Tetragonal SrCu2GeO4 from first principles

SrCu2GeO4 was modelled from CaCu2GeS4 (I-42m) by replacing Ca by Sr, then replacing S by O.

How was it computed?
VASP relaxed the cell in PBEsol, with PBE PAW potentials (O, Cu, Ge_d, Sr_sv), a 520 eV cutoff, Gaussian smearing of 0.1 eV. A copy was also relaxed with the machine-learned potential SevenNet-l3i5 and r2SCAN (VASP).

Computing times, on virtual CPUs of a shared Intel Xeon server
Method | k-points | One run
PBEsol (VASP) | 8×8×8 | 1.7 min on 1 CPU
r2SCAN (VASP) | 8×8×8 | 2.1 min on 6 CPUs
TM (VASP) | 8×8×8 | 90 s on 12 CPUs
HSE06 (VASP) | 8×8×8 | 43 min on 16 CPUs
RPA@r2SCAN (VASP) | n/a | 1.7 h on 16 CPUs
SevenNet-l3i5 | n/a | under 1 s on 1 CPU
One run is the wall time to compute the 8-atom cell from scratch, at fixed geometry with those k-points, plus any analysis of its bands, orbitals and charges, which differs between methods. HSE06 (VASP) takes its exact exchange from every second k-point along each axis. The RPA's time for a cell covers about twenty starts of its program, on the primitive cell and several k-meshes, which count as one run.

A machine-learned potential finds that this structure, once disturbed, distorts and gains at least 33 meV per atom. The density of states is a broadened average over interpolated bands, and can be 20% or more from the value at the Fermi level itself.

Where are the atoms?
The crystal is tetragonal (I-42m). Its primitive cell in POSCAR format:
SrCu2GeO4
1.0
-2.7085 2.7085 3.3744
2.7085 -2.7085 3.3744
2.7085 2.7085 -3.3744
O Sr Cu Ge
4 1 2 1
Direct
0.1553 0.5307 0
0.4693 0.4693 0.6247
0.5307 0.1553 0
0.8447 0.8447 0.3753
0 0 0
0.25 0.75 0.5
0.75 0.25 0.5
0.5 0.5 0

What does the calculation predict?
Formation energy (eV/atom): PBEsol gives −1.543, SevenNet-l3i5 gives −1.463, r2SCAN gives −1.659
Volume per atom (Å³): PBEsol gives 12.38, SevenNet-l3i5 gives 12.95, r2SCAN gives 12.57
Density of states at E_F (states/eV per atom): PBEsol gives 0.17, r2SCAN gives 0.11

It has no band gap in PBEsol, and the states at the Fermi level are mainly Cu d.

What is known of its stability?
At 0 K, SevenNet-l3i5 finds it unstable, with imaginary vibration at the zone centre (down to 88i cm⁻¹). The RPA's numerical error is about 5 meV per atom in a crystal with a clear gap and 15 in one without, or at times three times that, so it doesn't resolve smaller differences. In RPA@r2SCAN (VASP), at the PBEsol geometry and so with some strain energy, this crystal's formation energy from the elements is −1.703 eV/atom.